W3Co3Si2Ge (P-6)

W3Co3Si2Ge was derived from TiCoGe (P-62m) by replacing 66.7% of the Ge by Si in an ordered pattern, then replacing Ti by W.

Method
Structure relaxed by PBE in the program VASP. Also run on that structure: r2SCAN (VASP). Relaxed separately: the machine-learned potential SevenNet-0.

Computing times, on virtual CPUs of a shared server
Method | k-points | One run
PBE (VASP) | 7×7×9 | 2.4 min on 1 CPU
r2SCAN (VASP) | 7×7×9 | 4 min on 6 CPUs
SevenNet-0 | n/a | under 1 s on 1 CPU
One run is the wall time to compute the 9-atom cell from scratch, at fixed geometry with those k-points, plus any analysis of its bands, orbitals and charges, which differs between methods.

The density of states is a broadened average over interpolated bands, and can be 20% or more from the value at the Fermi level itself. The properties listed below are for a state with no moment on Co.

Properties
Formation energy (eV/atom): PBE gives −0.183, SevenNet-0 gives −0.323
Volume per atom (Å³): PBE gives 13.00, SevenNet-0 gives 13.08
Bulk modulus (GPa): SevenNet-0 gives 251
Density of states at E_F (states/eV per atom): PBE gives 1.07, r2SCAN gives 0.91

It has no band gap in PBE, and the states at the Fermi level are mainly Co d and W d.

Stability
At 0 K, SevenNet-0 finds no imaginary vibration in a supercell of 72 atoms.

Structure
Hexagonal, P-6 (No. 174), with a = 6.071 Å, c = 3.667 Å
W 3k (0.0092, 0.5908, 1/2)
Co 3j (0.0059, 0.2514, 0)
Si 1c (1/3, 2/3, 0), 1b (0, 0, 1/2)
Ge 1e (2/3, 1/3, 0)